Relaxed structures: YScN2

The amount of Zr in YScN2 was varied, by putting it in place of one Y atom (site 2 of 3) in cells of 36 and 24 atoms. In each cell the atoms and the lattice relaxed.

Zr substituting for Y (site 2 of 3) in YScN2 (P3m1), 11.1% Zr, relaxed in LDA (VASP):
{"group": "P31m", "cell": {"a": 5.657, "c": 15.962}, "sites": [["N", "1a", 0, 0, 0.0871], ["N", "1a", 0, 0, 0.5928], ["N", "2b", "1/3", "2/3", 0.0878], ["N", "2b", "1/3", "2/3", 0.5933], ["N", "3c", 0, 0.3196, 0.4141], ["N", "3c", 0, 0.3324, 0.9088], ["N", "3c", 0, 0.6674, 0.7509], ["N", "3c", 0, 0.6808, 0.2457], ["Sc", "1a", 0, 0, 0.8297], ["Sc", "2b", "1/3", "2/3", 0.8296], ["Sc", "3c", 0, 0.3314, 0.164], ["Sc", "3c", 0, 0.3334, 0.6733], ["Y", "2b", "1/3", "2/3", 0.3295], ["Y", "3c", 0, 0.6662, 0.9969], ["Y", "3c", 0, 0.6662, 0.5063], ["Zr", "1a", 0, 0, 0.3302]]}

Zr substituting for Y (site 2 of 3) in YScN2 (P3m1), 16.7% Zr, relaxed in LDA (VASP):
24
Lattice="3.2562 0 0 -1.6281 -2.82 0 0 0 -31.9431" pbc="T T T"
N 0 -1.88 -30.627
Sc 1.628 -0.94 -29.352
N 0 0 -28.104
Y 0 -1.88 -26.677
N 1.628 -0.94 -25.246
Y 0 0 -23.83
N 0 -1.88 -22.388
Sc 1.628 -0.94 -21.153
N 0 0 -19.865
Sc 0 -1.88 -18.649
N 1.628 -0.94 -17.346
Y 0 0 -15.976
N 0 -1.88 -14.486
Sc 1.628 -0.94 -13.303
N 0 0 -11.954
Zr 0 -1.88 -10.705
N 1.628 -0.94 -9.457
Y 0 0 -7.932
N 0 -1.88 -6.582
Sc 1.628 -0.94 -5.266
N 0 0 -4.063
Sc 0 -1.88 -2.762
N 1.628 -0.94 -1.539
Y 0 0 -0.083
